Relaxed structures: NaLaNi4Si2

One point defect at a time was put into NaLaNi4Si2: Ni vacancy (site 2 of 2); Na interstitial; La interstitial. The perfect cell has 32 atoms. Its lattice was held, and the atoms relaxed.

NaLaNi4Si2 (P-6m2), relaxed in r2SCAN (VASP):
{"group": "P-6m2", "cell": {"a": 3.987, "c": 9.99}, "sites": [["La", "1a", 0, 0, 0], ["Na", "1d", "1/3", "2/3", 0.5], ["Ni", "2g", 0, 0, 0.2842], ["Ni", "2h", "1/3", "2/3", 0.214], ["Si", "2i", "2/3", "1/3", 0.2502]]}

A neutral Ni vacancy (site 2 of 2) in NaLaNi4Si2 (P-6m2), 32-atom cell, relaxed in r2SCAN (VASP):
{"group": "P3m1", "cell": {"a": 7.974, "c": 9.99}, "sites": [["La", "1a", 0, 0, 0.0144], ["La", "3d", 0.002, 0.501, 0.999], ["Na", "1c", "2/3", "1/3", 0.4971], ["Na", "3d", 0.1666, 0.3331, 0.5007], ["Ni", "1a", 0, 0, 0.7233], ["Ni", "1c", "2/3", "1/3", 0.2042], ["Ni", "1c", "2/3", "1/3", 0.7872], ["Ni", "3d", 0.1641, 0.3282, 0.2164], ["Ni", "3d", 0.1671, 0.3342, 0.7859], ["Ni", "3d", 0.5, 0.0001, 0.2848], ["Ni", "3d", 0.5005, 0.0009, 0.7154], ["Si", "1b", "1/3", "2/3", 0.2633], ["Si", "1b", "1/3", "2/3", 0.7495], ["Si", "3d", 0.3329, 0.1664, 0.7507], ["Si", "3d", 0.337, 0.1685, 0.2389]]}

A neutral Ni vacancy (site 2 of 2) in NaLaNi4Si2 (P-6m2), 32-atom cell, relaxed in PBEsol (VASP):
{"group": "P3m1", "cell": {"a": 7.94, "c": 9.934}, "sites": [["La", "1a", 0, 0, 0.0124], ["La", "3d", 0.0024, 0.5012, 0.9993], ["Na", "1c", "2/3", "1/3", 0.4976], ["Na", "3d", 0.1661, 0.3322, 0.5005], ["Ni", "1a", 0, 0, 0.7229], ["Ni", "1c", "2/3", "1/3", 0.2023], ["Ni", "1c", "2/3", "1/3", 0.7906], ["Ni", "3d", 0.164, 0.328, 0.214], ["Ni", "3d", 0.1672, 0.3343, 0.7886], ["Ni", "3d", 0.5003, 0.0005, 0.2849], ["Ni", "3d", 0.5005, 0.001, 0.7149], ["Si", "1b", "1/3", "2/3", 0.2598], ["Si", "1b", "1/3", "2/3", 0.7514], ["Si", "3d", 0.333, 0.1665, 0.7541], ["Si", "3d", 0.336, 0.168, 0.2363]]}

A neutral Na interstitial in NaLaNi4Si2 (P-6m2), 32-atom cell, relaxed in r2SCAN (VASP):
{"group": "P-6m2", "cell": {"a": 7.974, "c": 9.99}, "sites": [["La", "1a", 0, 0, 0], ["La", "3j", 0.5012, 0.0024, 0], ["Na", "1d", "1/3", "2/3", 0.5], ["Na", "1f", "2/3", "1/3", 0.5], ["Na", "3k", 0.1349, 0.2698, 0.5], ["Ni", "2g", 0, 0, 0.2792], ["Ni", "2i", "2/3", "1/3", 0.2164], ["Ni", "6n", 0.0024, 0.5012, 0.2878], ["Ni", "6n", 0.1665, 0.333, 0.2138], ["Si", "2h", "1/3", "2/3", 0.2269], ["Si", "6n", 0.3354, 0.1677, 0.2514]]}

A neutral Na interstitial in NaLaNi4Si2 (P-6m2), 32-atom cell, relaxed in PBEsol (VASP):
{"group": "P-6m2", "cell": {"a": 7.94, "c": 9.934}, "sites": [["La", "1a", 0, 0, 0], ["La", "3j", 0.5015, 0.003, 0], ["Na", "1d", "1/3", "2/3", 0.5], ["Na", "1f", "2/3", "1/3", 0.5], ["Na", "3k", 0.1351, 0.2702, 0.5], ["Ni", "2g", 0, 0, 0.2788], ["Ni", "2i", "2/3", "1/3", 0.2143], ["Ni", "6n", 0.0029, 0.5014, 0.2884], ["Ni", "6n", 0.1665, 0.3329, 0.2111], ["Si", "2h", "1/3", "2/3", 0.2236], ["Si", "6n", 0.3355, 0.1678, 0.2487]]}

A neutral La interstitial in NaLaNi4Si2 (P-6m2), 32-atom cell, relaxed in r2SCAN (VASP):
{"group": "P-6m2", "cell": {"a": 7.974, "c": 9.99}, "sites": [["La", "1b", 0, 0, 0.5], ["La", "1c", "1/3", "2/3", 0], ["La", "3j", 0.335, 0.1675, 0], ["Na", "1f", "2/3", "1/3", 0.5], ["Na", "3k", 0.0629, 0.5314, 0.5], ["Ni", "2g", 0, 0, 0.2046], ["Ni", "2h", "1/3", "2/3", 0.279], ["Ni", "6n", 0.3328, 0.1664, 0.2932], ["Ni", "6n", 0.5006, 0.0012, 0.2158], ["Si", "2i", "2/3", "1/3", 0.2284], ["Si", "6n", 0.1656, 0.3312, 0.2509]]}

A neutral La interstitial in NaLaNi4Si2 (P-6m2), 32-atom cell, relaxed in PBEsol (VASP):
{"group": "P-6m2", "cell": {"a": 7.94, "c": 9.934}, "sites": [["La", "1b", 0, 0, 0.5], ["La", "1c", "1/3", "2/3", 0], ["La", "3j", 0.335, 0.1675, 0], ["Na", "1f", "2/3", "1/3", 0.5], ["Na", "3k", 0.0628, 0.5314, 0.5], ["Ni", "2g", 0, 0, 0.2037], ["Ni", "2h", "1/3", "2/3", 0.2784], ["Ni", "6n", 0.3332, 0.1666, 0.2943], ["Ni", "6n", 0.5005, 0.0011, 0.2138], ["Si", "2i", "2/3", "1/3", 0.2251], ["Si", "6n", 0.1654, 0.3307, 0.2492]]}
